Relaxed structures: CdZn2O3

In CdZn2O3, a fraction x of the Zn atoms was replaced by Mg. Every composition used one cell of 12 atoms with 4 of these sites, and the atoms and the lattice relaxed.

CdZn2O3 (Cmc21), relaxed in PBEsol (VASP):
{"group": "Cmc2_1", "cell": {"a": 3.335, "b": 17.888, "c": 5.267}, "sites": [["Cd", "4a", 0, 0.2149, 0.9872], ["O", "4a", 0, 0.0975, 0.8742], ["O", "4a", 0, 0.2096, 0.4102], ["O", "4a", 0, 0.4453, 0.8751], ["Zn", "4a", 0, 0.1035, 0.4958], ["Zn", "4a", 0, 0.4501, 0.4985]]}

Cd2MgZn3O6 (Cm), relaxed in PBEsol (VASP):
{"group": "Cm", "cell": {"a": 17.916, "b": 3.347, "c": 5.238, "beta": 90.04}, "sites": [["Cd", "2a", 0.2152, 0, 0.4832], ["Cd", "2a", 0.2849, 0.5, 0.9836], ["Mg", "2a", 0.4493, 0, 0.9973], ["O", "2a", 0.0541, 0.5, 0.8776], ["O", "2a", 0.0976, 0, 0.3745], ["O", "2a", 0.2097, 0, 0.9099], ["O", "2a", 0.2906, 0.5, 0.4106], ["O", "2a", 0.4024, 0.5, 0.8784], ["O", "2a", 0.4455, 0, 0.3766], ["Zn", "2a", 0.0503, 0.5, 0.4991], ["Zn", "2a", 0.1036, 0, 0.9928], ["Zn", "2a", 0.3968, 0.5, 0.4984]]}

Cd2Mg3ZnO6 (Cm), relaxed in PBEsol (VASP):
{"group": "Cm", "cell": {"a": 18.04, "b": 3.376, "c": 5.148, "beta": 90.06}, "sites": [["Cd", "2a", 0.2153, 0, 0.4758], ["Cd", "2a", 0.2851, 0.5, 0.976], ["Mg", "2a", 0.1038, 0, 0.9897], ["Mg", "2a", 0.3967, 0.5, 0.4943], ["Mg", "2a", 0.4497, 0, 0.9957], ["O", "2a", 0.0544, 0.5, 0.8834], ["O", "2a", 0.0973, 0, 0.3776], ["O", "2a", 0.2102, 0, 0.9145], ["O", "2a", 0.2903, 0.5, 0.415], ["O", "2a", 0.4029, 0.5, 0.8806], ["O", "2a", 0.4448, 0, 0.3809], ["Zn", "2a", 0.0495, 0.5, 0.4983]]}

CdMg2O3 (Cmc21), relaxed in PBEsol (VASP):
{"group": "Cmc2_1", "cell": {"a": 3.398, "b": 18.178, "c": 5.055}, "sites": [["Cd", "4a", 0, 0.2153, 0.5326], ["Mg", "4a", 0, 0.1036, 0.0107], ["Mg", "4a", 0, 0.4492, 0.0064], ["O", "4a", 0, 0.0975, 0.6156], ["O", "4a", 0, 0.2099, 0.0806], ["O", "4a", 0, 0.446, 0.6132]]}
